Relaxed structures: In5GaN6

A uniaxial stress strained In5GaN6 along [1-100]. Positive strain is tensile. Indices refer to the conventional cell of the ordered crystal (P31m). On the hexagonal axes of the simpler crystal in which Ga and In aren't told apart, [1-100] is of the type <11-20>. The atoms and the rest of the lattice relaxed, so that the only stress is the imposed one.

In5GaN6 (P31m), relaxed in LDA (VASP):
{"group": "P31m", "cell": {"a": 5.972, "c": 5.576}, "sites": [["Ga", "1a", 0, 0, 0.9985], ["In", "2b", "1/3", "2/3", 0], ["In", "3c", 0, 0.6744, 0.4991], ["N", "1a", 0, 0, 0.6517], ["N", "2b", "1/3", "2/3", 0.6164], ["N", "3c", 0, 0.691, 0.1133]]}

In5GaN6 (P31m), +1% uniaxial strain along [1-100], relaxed in LDA (VASP):
{"group": "Cm", "cell": {"a": 5.949, "b": 10.448, "c": 5.563, "beta": 90.0}, "sites": [["Ga", "2a", 0.0003, 0, 0.9987], ["In", "2a", 0.1736, 0.5, 0.4997], ["In", "4b", 0.0007, 0.3333, 0.0006], ["In", "4b", 0.162, 0.1628, 0.4997], ["N", "2a", 0.0014, 0, 0.651], ["N", "2a", 0.1897, 0.5, 0.1128], ["N", "4b", 0.0015, 0.3333, 0.6158], ["N", "4b", 0.1532, 0.1545, 0.1128]]}

In5GaN6 (P31m), +2% uniaxial strain along [1-100], relaxed in LDA (VASP):
{"group": "Cm", "cell": {"a": 5.925, "b": 10.551, "c": 5.551, "beta": 90.0}, "sites": [["Ga", "2a", 0.0005, 0, 0.001], ["In", "2a", 0.1728, 0.5, 0.4997], ["In", "4b", 0.0014, 0.3332, 0.9988], ["In", "4b", 0.1613, 0.1628, 0.4997], ["N", "2a", 0.0029, 0, 0.3497], ["N", "2a", 0.1883, 0.5, 0.8877], ["N", "4b", 0.0031, 0.3332, 0.3848], ["N", "4b", 0.1519, 0.1544, 0.8877]]}

In5GaN6 (P31m), +3% uniaxial strain along [1-100], relaxed in LDA (VASP):
{"group": "Cm", "cell": {"a": 5.9, "b": 10.655, "c": 5.538, "beta": 90.0}, "sites": [["Ga", "2a", 0.0008, 0, 0.0008], ["In", "2a", 0.1719, 0.5, 0.4991], ["In", "4b", 0.0021, 0.3332, 0.9981], ["In", "4b", 0.1606, 0.1628, 0.499], ["N", "2a", 0.0044, 0, 0.3503], ["N", "2a", 0.187, 0.5, 0.8882], ["N", "4b", 0.0047, 0.3331, 0.3854], ["N", "4b", 0.1505, 0.1544, 0.8882]]}

In5GaN6 (P31m), +3% uniaxial strain along [1-100], other dimensions held, relaxed in LDA (VASP):
{"group": "Cm", "cell": {"a": 5.972, "b": 10.655, "c": 5.576, "beta": 90.0}, "sites": [["Ga", "2a", 0.0005, 0, 0.001], ["In", "2a", 0.1726, 0.5, 0.4991], ["In", "4b", 0.0014, 0.3332, 0.9986], ["In", "4b", 0.1613, 0.1629, 0.4991], ["N", "2a", 0.003, 0, 0.3503], ["N", "2a", 0.1883, 0.5, 0.8879], ["N", "4b", 0.0032, 0.3332, 0.3853], ["N", "4b", 0.1519, 0.1544, 0.8879]]}
